Relaxed structures: BaZnP2O7

In BaZnP2O7, one Ba atom in 4 was replaced by Rb, Sr or Lu. All runs used one cell of 44 atoms, in which the atoms and the lattice relaxed.

BaZnP2O7 (P-1), relaxed in r2SCAN:
{"group": "P-1", "cell": {"a": 5.31, "b": 7.363, "c": 7.595, "alpha": 102.55, "beta": 92.57, "gamma": 94.14}, "sites": [["Ba", "2i", 0.2009, 0.2768, 0.4319], ["O", "2i", 0.0688, 0.8856, 0.2972], ["O", "2i", 0.1112, 0.845, 0.9062], ["O", "2i", 0.2139, 0.5224, 0.7531], ["O", "2i", 0.2705, 0.6275, 0.0898], ["O", "2i", 0.2959, 0.6519, 0.4257], ["O", "2i", 0.4316, 0.2313, 0.1036], ["O", "2i", 0.4546, 0.1093, 0.7035], ["P", "2i", 0.2947, 0.689, 0.8996], ["P", "2i", 0.298, 0.7688, 0.2853], ["Zn", "2i", 0.2001, 0.1121, 0.895]]}

BaZnP2O7 (P-1), relaxed in HISS:
{"group": "P-1", "cell": {"a": 5.307, "b": 7.417, "c": 7.567, "alpha": 102.7, "beta": 92.91, "gamma": 94.26}, "sites": [["Ba", "2i", 0.1993, 0.2799, 0.4334], ["O", "2i", 0.0743, 0.8853, 0.2956], ["O", "2i", 0.1171, 0.8466, 0.9038], ["O", "2i", 0.2141, 0.5285, 0.7508], ["O", "2i", 0.2701, 0.6325, 0.0871], ["O", "2i", 0.2951, 0.6513, 0.4217], ["O", "2i", 0.4305, 0.2314, 0.103], ["O", "2i", 0.4522, 0.1147, 0.7035], ["P", "2i", 0.2963, 0.6919, 0.8982], ["P", "2i", 0.2991, 0.7681, 0.2838], ["Zn", "2i", 0.1999, 0.1098, 0.8928]]}

Rb substituting for Ba in BaZnP2O7 (P-1), 1 in 4, spin-polarized, relaxed in r2SCAN:
44
Lattice="-4.7666 -7.3279 0.0156 5.0383 -1.7314 7.4918 -0.8299 5.6386 7.4851" pbc="T T T"
Zn -1.021 -0.971 0.834
O 0.277 -1.466 2.231
Rb -3.937 -6.084 3.214
O -3.718 -3.166 3.19
O -1.236 -5.772 4.342
Ba -1.167 -3.014 4.251
O -3.14 -0.4 5.301
O -0.63 -0.4 5.304
O 2.233 -0.434 5.269
P -1.304 -6.875 5.364
P -1.886 0.471 5.383
O 1.29 -4.824 5.685
O -4.082 -4.719 5.663
Zn 0.788 -0.719 6.622
O 0.456 -2.696 6.742
O -1.321 -6.157 6.814
P -3.824 -3.795 6.799
P 1.52 -3.817 6.763
O -2.409 -3.197 6.788
O 2.937 -3.235 6.76
O -1.854 1.182 6.833
O -4.884 -2.666 6.866
O 4.305 -0.733 8.148
O 1.322 -4.564 8.177
O -0.994 -0.713 8.237
O -3.463 -0.181 8.206
O 1.831 -0.203 8.191
P -2.059 0.41 8.229
P 3.248 0.39 8.191
O 0.783 2.715 8.156
Zn -1.376 -2.671 8.345
O -1.31 -5.958 9.311
O -1.827 1.394 9.326
P 1.314 -3.837 9.617
P 0.759 3.393 9.628
O -2.769 -3.053 9.74
O 0.016 -3.015 9.689
O 2.538 -2.931 9.689
Ba 0.578 -0.445 10.742
O 0.785 2.28 10.65
Ba 3.455 2.553 11.73
O 3.114 -0.156 11.852
O -0.853 -2.093 12.776
Zn 0.465 -2.415 14.204

Rb substituting for Ba in BaZnP2O7 (P-1), 1 in 4, spin-polarized, relaxed in PBEsol:
44
Lattice="-4.7444 -7.3578 0.0303 4.9981 -1.7427 7.4344 -0.86 5.6687 7.451" pbc="T T T"
Zn -1.008 -0.974 0.824
O 0.287 -1.487 2.225
Rb -3.943 -6.109 3.213
O -3.699 -3.178 3.198
Ba -1.149 -3.031 4.214
O -1.254 -5.781 4.325
O 2.158 -0.406 5.231
P -1.334 -6.895 5.346
O -3.2 -0.366 5.27
O -0.675 -0.409 5.272
P -1.924 0.486 5.361
O 1.243 -4.825 5.615
O -4.125 -4.706 5.603
Zn 0.742 -0.722 6.604
P 1.49 -3.823 6.704
O -2.414 -3.2 6.727
O 2.916 -3.24 6.688
O 0.416 -2.697 6.697
O -1.338 -6.175 6.802
P -3.839 -3.796 6.753
O -4.903 -2.659 6.847
O -1.877 1.2 6.817
O 1.3 -4.585 8.119
O 4.276 -0.75 8.095
O 0.758 2.719 8.091
O -0.998 -0.727 8.19
O -3.484 -0.187 8.197
O 1.787 -0.212 8.174
P -2.072 0.404 8.209
P 3.213 0.38 8.162
Zn -1.387 -2.681 8.29
O -1.815 1.372 9.324
O 3.442 1.354 9.276
P 1.3 -3.852 9.565
O 0.004 -3.011 9.643
O 2.545 -2.961 9.643
P 0.743 3.395 9.571
O -2.752 -3.083 9.704
O 0.77 2.273 10.595
Ba 0.509 -0.434 10.697
Ba 3.427 2.55 11.647
O 3.043 -0.142 11.771
O -0.92 -2.105 12.709
Zn 0.403 -2.424 14.137

Lu substituting for Ba in BaZnP2O7 (P-1), 1 in 4, spin-polarized, relaxed in r2SCAN:
44
Lattice="-4.5676 -6.9893 -0.0209 5.0195 -1.7448 7.1503 -1.1508 5.6487 7.3588" pbc="T T T"
O -2.256 -1.487 2.26
O 0.578 -0.729 2.312
O -3.636 -3.478 3.043
Lu 0.514 1.355 3.515
O -1.749 -5.563 4.117
Ba -0.913 -2.932 4.089
O -0.74 -0.211 4.973
O -3.32 -0.044 5.014
P -1.394 -6.665 5.108
O 2.002 -0.641 5.192
P -2.002 0.675 5.164
O 1.339 -4.558 5.283
O -4.602 -2.478 5.726
O 0.6 2.089 5.685
P -3.77 -3.573 6.367
O -1.132 -6.008 6.548
P 1.549 -3.693 6.487
O -2.308 -3.167 6.451
O 2.937 -3.076 6.551
O 0.42 -2.637 6.614
Zn 0.54 -0.612 6.569
O -1.957 1.285 6.638
O 1.355 -4.591 7.807
O -1.095 -0.724 7.839
O 0.236 3.273 7.896
Zn 4.056 -2.223 8.004
O -3.59 -0.098 7.991
P -2.161 0.406 7.997
Zn -1.208 -2.903 8.057
O 1.74 -0.089 8.074
P 3.069 0.666 8.1
O -1.557 -4.978 8.736
O 4.149 -0.237 8.734
O -1.802 1.286 9.146
P 1.445 -3.983 9.296
O -2.661 -2.516 9.41
P 0.522 3.862 9.369
O 0.252 -3.043 9.495
Ba 0.246 -0.272 10.323
O 0.382 2.68 10.3
O 3.209 0.071 11.319
Ba 2.867 2.732 11.382
O -1.21 -1.688 12.141
Zn 0.249 -2.373 13.639

Lu substituting for Ba in BaZnP2O7 (P-1), 1 in 4, spin-polarized, relaxed in HISS:
44
Lattice="-4.5735 -7.0239 0.0026 4.9976 -1.7588 7.1076 -1.175 5.6668 7.3287" pbc="T T T"
O -2.267 -1.529 2.248
O 0.584 -0.721 2.286
O -3.641 -3.501 3.014
Lu 0.486 1.376 3.509
Ba -0.929 -2.981 4.066
O -1.803 -5.597 4.159
O -0.761 -0.195 4.961
O -3.322 -0.007 5.011
P -1.421 -6.702 5.117
O 1.305 -4.563 5.248
O 2.004 -0.649 5.188
P -2.006 0.689 5.168
O -4.59 -2.477 5.7
O 0.566 2.133 5.656
P 1.519 -3.713 6.449
P -3.792 -3.577 6.353
O -2.333 -3.208 6.445
O 2.897 -3.107 6.519
Zn 0.521 -0.656 6.539
O -1.16 -6.083 6.558
O 0.406 -2.66 6.573
O -1.95 1.245 6.647
O 1.323 -4.599 7.757
O -1.118 -0.762 7.817
O 0.213 3.337 7.843
O -3.589 -0.13 7.935
Zn -1.245 -2.922 8.046
Zn 4.025 -2.237 7.963
O 1.686 -0.055 8.035
P -2.171 0.36 7.977
P 3.024 0.66 8.072
O -1.583 -5.028 8.725
O 4.064 -0.264 8.712
O -1.825 1.205 9.142
P 1.415 -4.024 9.243
P 0.485 3.887 9.318
O 0.235 -3.088 9.444
O -2.704 -2.556 9.387
O 0.333 2.711 10.234
Ba 0.224 -0.291 10.293
O 3.176 0.082 11.311
Ba 2.822 2.751 11.331
O -1.269 -1.684 12.094
Zn 0.217 -2.395 13.557
